Gd3Sm2Si10 (P6/mmm)

The starting structure is that of Sr2Eu3Ge10 (P-3m1), with Eu replaced by Gd, Sr replaced by Sm, and Ge replaced by Si.

Method
VASP relaxed the atoms and the lattice in PBE+U, with PBE PAW potentials (Si, Sm_3, Gd), a 520 eV cutoff, Gaussian smearing of 0.1 eV, U = 6 eV on Gd f and 8×8×1 k-points along the computed cell's own vectors. The spins are collinear and spin–orbit coupling is left out, so no moment has an orbital part. An atom's moment is the part within a sphere round it, so the atoms' moments needn't add up to the cell's. In a test, a search of spin orders like the one below ended with antiparallel spins for three in four known antiferromagnets, and with parallel ones for seven in eight ferromagnets.

Computing times, on virtual CPUs of a shared Intel Xeon server
Method | k-points | Work | Runs | Total CPU time
PBE+U (VASP) | 8×8×1 | 1 cell of 15 atoms, relaxed | 6 | 15 h
A total includes any relaxation, mostly from another method's geometry, and further runs for band edges, spin states, other properties or references, whose cells and meshes can differ.

The 4f electrons of Sm are frozen in the core, as in Sm³⁺, so no computed moment includes theirs. By Hund's rules the free ion has 0.71 μB, from spin and orbit together, and a crystal's field can lower that. The PBE+U formation energy is against the pure elements, each relaxed by the same method, and has no fitted corrections. In a test on known compounds, such values lay typically 0.05 eV per atom from measured enthalpies, and over 0.18 in one case of ten. It doesn't show whether the crystal is stable against other compounds.

Results
Property | Method and value
Net spin moment of the 15-atom cell, without the 4f electrons of Sm | PBE+U gives 7.15 μB
Formation energy | PBE+U gives −0.533 eV/atom
Volume | PBE+U gives 19.79 Å³ per atom

In PBE+U the state given has antiparallel spins that don't cancel, and no gap or one of under 0.1 eV. Its spins started with sizes of 7 μB on Gd. The crystal was first relaxed from a start with parallel spins, and one other pattern of signs was then tried at that geometry. That lay 22 meV per atom of Gd below the first state, so it was relaxed in its turn and is the one given. The first had parallel spins, with a net moment of 21.57 μB for this cell. An order that wasn't tried may lie lower. The relaxation kept the symmetry of the atoms and their starting spins. Any distortions of under 0.02 Å were then averaged out. The crystal started in the space group P-3m1 and ended in P6/mmm. That change may belong to this one state at 0 K, and need not be seen in a sample.

Structure
The crystal is hexagonal, P6/mmm (No. 191), with a = 4.098 Å, c = 20.412 Å. These and the sites are of the conventional cell, and the computed one has 15 atoms.

Element | Site | Position | Spin moment in PBE+U, without the 4f electrons of Sm (μB)
Si | 4h | 1/3, 2/3, 0.4008 | 0.00
Si | 4h | 1/3, 2/3, 0.2020 | −0.02
Si | 2c | 1/3, 2/3, 0 | 0.01
Sm | 2e | 0, 0, 0.1009 | −0.02
Gd | 2e | 0, 0, 0.3013 | 6.93
Gd | 1b | 0, 0, 1/2 | −6.94